Monoclinic Co3AgCu4 from first principles

The starting structure is that of Cu (Fm-3m), with 3/8 of the Cu replaced by Co and 1/8 of the Cu replaced by Ag in one ordered arrangement.

PBEsol: plane-wave DFT (VASP), gave the structure
PET-OMat-S: machine-learned potential, relaxed for itself
r2SCAN: meta-GGA DFT (VASP), at the PBEsol geometry
mBEEF: meta-GGA DFT (VASP), at the PBEsol geometry

Computing times, on virtual CPUs of a shared Intel Xeon server
Method | k-points | One run
PBEsol (VASP) | 7×15×5 | 2.8 min on 8 CPUs
r2SCAN (VASP) | 7×15×5 | 6.2 min on 16 CPUs
mBEEF (VASP) | 7×15×5 | 8.7 min on 16 CPUs
PET-OMat-S | n/a | under 1 s on 1 CPU
One run is the wall time to compute the 8-atom cell from scratch, at fixed geometry with those k-points, plus any analysis of its bands, orbitals and charges, which differs between methods.

mBEEF is a meta-GGA that was fitted to molecules, solids and adsorption together. The density of states is a broadened average over interpolated bands, and can be 20% or more from the value at the Fermi level itself. The spins were started parallel, and another order may lie lower.

data_Co3AgCu4
_symmetry_space_group_name_H-M 'P2/m'
_symmetry_Int_Tables_number 10
_cell_length_a 5.213
_cell_length_b 2.541
_cell_length_c 7.077
_cell_angle_alpha 90
_cell_angle_beta 91.27
_cell_angle_gamma 90
loop_
_atom_site_label
_atom_site_fract_x
_atom_site_fract_y
_atom_site_fract_z
Co1 0.2267 0 0.2523
Co2 0 0.5 0
Cu1 0.247 0 0.7388
Cu2 0.5 0.5 0.5
Cu3 0 0.5 0.5
Ag1 0.5 0.5 0

Property | Method and value
Formation energy (eV/atom) | PBEsol gives 0.224, PET-OMat-S gives 0.217
Spin moment per atom (μB) | PBEsol gives 0.57, r2SCAN gives 0.68, mBEEF gives 0.68
Volume per atom (Å³) | PBEsol gives 11.71, PET-OMat-S gives 12.26
Bulk modulus (GPa) | PET-OMat-S gives 146
Density of states at E_F (states/eV per atom) | PBEsol gives 0.90, r2SCAN gives 0.53, mBEEF gives 0.50

It has no band gap in PBEsol, and the states at the Fermi level are mainly Co d.

At 0 K, PET-OMat-S finds no imaginary vibration in a supercell of 64 atoms. In PBEsol it is unstable against its elements.